Crystal record: Sc2AlGaSiO8 (Cm)

Sc2AlGaSiO8 was built from Sc2Ga2SiO8 (C2/m; itself made from Ga4GeO8 by substitution) by replacing 50% of the Ga by Al in an ordered pattern.

How was it computed?
We optimised the atoms and lattice with plane-wave PBEsol, keeping the symmetry. We then ran the hybrid PBEsol0 on the result. For comparison we relaxed it with the machine-learned potential SevenNet-0.

Computing times, on virtual CPUs of a shared Intel Xeon (Granite Rapids) server
Method | k-points | One run
PBEsol | 9×9×9 | 4.5 min on 2 CPUs
r2SCAN | 9×9×9 | 6 min on 1 CPU
PBEsol0 | 5×5×5 | 4.1 min on 4 CPUs
SevenNet-0 | n/a | under 1 s on 1 CPU
One run is the wall time to compute the 13-atom cell from scratch, at fixed geometry with those k-points, plus any analysis of its bands, orbitals and charges, which differs between methods.

Where are the atoms?
The crystal is monoclinic (Cm). Its primitive cell in extended XYZ format, in Å:
13
Lattice="0 -2.9218 0 5.7409 1.4609 -0.1007 0.5327 1.4609 8.0384" pbc="T T T"
O 3.605 1.461 5.719
O 2.728 -1.461 2.203
O 1.671 0 7.869
O 4.574 0 0.045
O 1.301 0 4.189
O 5.811 1.461 1.689
O 6.141 0 6.115
O 4.935 0 3.837
Si 6.25 0 7.909
Sc 2.351 0 5.962
Sc 3.99 0 1.995
Al 5.28 1.461 4.993
Ga 1.017 -1.461 2.938

What is known of its stability?
At 0 K, SevenNet-0 finds no imaginary vibration in a supercell of 26 atoms.

What does the calculation predict?
Property | Method and value
Band gap (eV) | PBEsol gives 3.59, PBEsol0 gives 6.13
Formation energy (eV/atom) | PBEsol gives −2.855, SevenNet-0 gives −2.790
Volume per atom (Å³) | PBEsol gives 10.38, SevenNet-0 gives 10.70
Bulk modulus (GPa) | SevenNet-0 gives 151
Harmonic-mean electron mass (m_e) | PBEsol gives 0.907

In PBEsol the gap is indirect; the valence edge is mainly O p. r2SCAN in a DFT program disagrees on the harmonic-mean electron mass, giving 1.135 m_e.